Relaxed structures: BaSn3

One point defect at a time was put into BaSn3: Sn vacancy; Ba vacancy; N interstitial. The perfect cell has 24 atoms. Its lattice was held, and the atoms relaxed.

A neutral Sn vacancy in BaSn3 (P63/mmc), 24-atom cell, relaxed in PBEsol (VASP):
23
Lattice="7.2172 0 5.3879 -3.6086 6.2502 5.3879 -3.6086 -6.2502 5.3879" pbc="T T T"
Sn 1.511 -0.859 3.941
Sn 0.023 1.726 3.923
Sn -1.536 -0.892 4.065
Sn -1.521 0.876 6.648
Ba 3.629 -2.072 6.735
Sn 0.012 -1.839 6.673
Ba 0.016 4.128 6.7
Sn -3.557 4.554 6.709
Ba -3.635 -2.05 6.769
Sn 1.505 0.841 6.781
Sn 5.773 0.893 6.761
Ba -3.605 2.069 9.302
Sn -1.495 -0.863 9.429
Sn 1.526 -0.906 9.414
Sn -0.021 1.774 9.444
Ba 3.589 2.072 9.429
Sn 2.069 5.366 9.405
Sn 3.62 -4.512 9.528
Sn -5.71 -0.843 9.546
Ba -0.011 -4.157 9.555
Sn 1.481 0.882 12.077
Sn -0.002 -1.755 12.209
Sn -1.587 0.93 12.185

A neutral Ba vacancy in BaSn3 (P63/mmc), 24-atom cell, relaxed in PBEsol (VASP):
{"group": "R32", "cell": {"a": 12.5, "c": 16.164}, "sites": [["Ba", "6c", 0, 0, 0.1617], ["Ba", "9d", 0, 0.331, 0], ["Sn", "9d", 0, 0.7994, 0], ["Sn", "9e", 0, 0.5321, 0.5], ["Sn", "18f", 0.0031, 0.8192, 0.3372], ["Sn", "18f", 0.0097, 0.527, 0.1663]]}

A neutral N interstitial in BaSn3 (P63/mmc), 24-atom cell, relaxed in PBEsol (VASP):
{"group": "P-1", "cell": {"a": 9.006, "b": 9.006, "c": 9.006, "alpha": 87.89, "beta": 87.89, "gamma": 87.89}, "sites": [["Ba", "2i", 0.0925, 0.4311, 0.7627], ["Ba", "2i", 0.278, 0.9245, 0.5959], ["Ba", "2i", 0.4211, 0.759, 0.0812], ["N", "1b", 0, 0, 0.5], ["Sn", "2i", 0.0537, 0.7927, 0.9066], ["Sn", "2i", 0.0707, 0.9222, 0.2641], ["Sn", "2i", 0.0832, 0.2387, 0.4144], ["Sn", "2i", 0.218, 0.0882, 0.9402], ["Sn", "2i", 0.2536, 0.4041, 0.1119], ["Sn", "2i", 0.2654, 0.5645, 0.4131], ["Sn", "2i", 0.358, 0.1109, 0.2492], ["Sn", "2i", 0.4167, 0.2906, 0.5604], ["Sn", "2i", 0.45, 0.5835, 0.7308]]}
